Mn4Co8Ga3Si (R-3m)

The starting structure is that of Mn4Co8Ga3Ge (R-3m), with Ge replaced by Si.

VASP relaxed the atoms and the lattice in PBE, with PBE PAW potentials (Si, Mn_pv, Co, Ga_d), a 520 eV cutoff, Gaussian smearing of 0.1 eV and 8×8×8 k-points along the computed cell's own vectors. The spins are collinear and spin–orbit coupling is left out, so no moment has an orbital part. An atom's moment is the part within a sphere round it, so the atoms' moments needn't add up to the cell's. In a test, such moments on V to Ni lay typically 0.2 to 0.4 μB from measured ordered moments. In a test, a search of spin orders like the one below ended with antiparallel spins for three in four known antiferromagnets, and with parallel ones for seven in eight ferromagnets.

Computing times, on virtual CPUs of a shared Intel Xeon server
Method | k-points | Work | Runs | Total CPU time
PBE (VASP) | 8×8×8 | 1 cell of 16 atoms, relaxed | 4 | 7.4 h
A total includes any relaxation, mostly from another method's geometry, and further runs for band edges, spin states, other properties or references, whose cells and meshes can differ.

The PBE formation energy is against the pure elements, each relaxed by the same method, and has no fitted corrections. In a test on known compounds, such values lay typically 0.05 eV per atom from measured enthalpies, and over 0.18 in one case of ten. It doesn't show whether the crystal is stable against other compounds.

The crystal is trigonal, R-3m (No. 166, hexagonal axes), with a = 4.024 Å, c = 39.450 Å. These and the sites are of the conventional cell, and the computed one has 16 atoms.

Element | Site | Position | Spin moment in PBE (μB)
Si | 3a | 0, 0, 0 | −0.03
Mn | 6c | 0, 0, 0.1247 | 2.78
Mn | 6c | 0, 0, 0.3750 | 2.77
Co | 6c | 0, 0, 0.1877 | 0.79
Co | 6c | 0, 0, 0.4371 | 0.81
Co | 6c | 0, 0, 0.3141 | 0.82
Co | 6c | 0, 0, 0.0603 | 0.83
Ga | 6c | 0, 0, 0.2505 | −0.08
Ga | 3b | 0, 0, 1/2 | −0.08

Net spin moment of the 16-atom cell: PBE gives 17.18 μB
Formation energy: PBE gives −0.287 eV/atom
Volume: PBE gives 11.53 Å³ per atom

In PBE the state given has parallel spins, and no gap or one of under 0.1 eV. Its spins started with sizes of 4 μB on Mn and 2.5 μB on Co. The crystal was first relaxed from a start with parallel spins, and two other patterns of signs were then tried at that geometry. The first state is the one given. The nearest other had antiparallel spins that cancel, and lay 57 meV per atom of Co or Mn above it. An order that wasn't tried may lie lower. The relaxation kept the symmetry of the atoms and their starting spins. Any distortions of under 0.02 Å were then averaged out.